Relaxed structures: CdZn3O4

A uniaxial stress strained CdZn3O4 along [0001]. Positive strain is tensile. Indices refer to the conventional cell of the ordered crystal (P3m1). The atoms and the rest of the lattice relaxed, so that the only stress is the imposed one.

CdZn3O4 (P3m1), +1.5% uniaxial strain along [0001], relaxed in PBEsol:
{"group": "P3m1", "cell": {"a": 3.272, "c": 11.033}, "sites": [["Cd", "1a", 0, 0, 0.7575], ["O", "1a", 0, 0, 0.4304], ["O", "1a", 0, 0, 0.957], ["O", "1b", "1/3", "2/3", 0.1936], ["O", "1b", "1/3", "2/3", 0.6651], ["Zn", "1a", 0, 0, 0.2522], ["Zn", "1b", "1/3", "2/3", 0.0153], ["Zn", "1b", "1/3", "2/3", 0.4889]]}

CdZn3O4 (P3m1), +3% uniaxial strain along [0001], relaxed in PBEsol:
{"group": "P3m1", "cell": {"a": 3.255, "c": 11.196}, "sites": [["Cd", "1a", 0, 0, 0.7584], ["O", "1a", 0, 0, 0.4294], ["O", "1a", 0, 0, 0.9557], ["O", "1b", "1/3", "2/3", 0.1925], ["O", "1b", "1/3", "2/3", 0.6644], ["Zn", "1a", 0, 0, 0.2533], ["Zn", "1b", "1/3", "2/3", 0.0162], ["Zn", "1b", "1/3", "2/3", 0.4902]]}

CdZn3O4 (P3m1), +4.5% uniaxial strain along [0001], relaxed in PBEsol:
{"group": "P3m1", "cell": {"a": 3.238, "c": 11.359}, "sites": [["Cd", "1a", 0, 0, 0.7592], ["O", "1a", 0, 0, 0.4285], ["O", "1a", 0, 0, 0.9545], ["O", "1b", "1/3", "2/3", 0.1915], ["O", "1b", "1/3", "2/3", 0.6636], ["Zn", "1a", 0, 0, 0.2543], ["Zn", "1b", "1/3", "2/3", 0.017], ["Zn", "1b", "1/3", "2/3", 0.4914]]}

CdZn3O4 (P3m1), +4.5% uniaxial strain along [0001], other dimensions held, relaxed in PBEsol:
{"group": "P3m1", "cell": {"a": 3.291, "c": 11.359}, "sites": [["Cd", "1a", 0, 0, 0.7575], ["O", "1a", 0, 0, 0.4295], ["O", "1a", 0, 0, 0.9554], ["O", "1b", "1/3", "2/3", 0.1925], ["O", "1b", "1/3", "2/3", 0.6647], ["Zn", "1a", 0, 0, 0.2535], ["Zn", "1b", "1/3", "2/3", 0.0162], ["Zn", "1b", "1/3", "2/3", 0.4906]]}
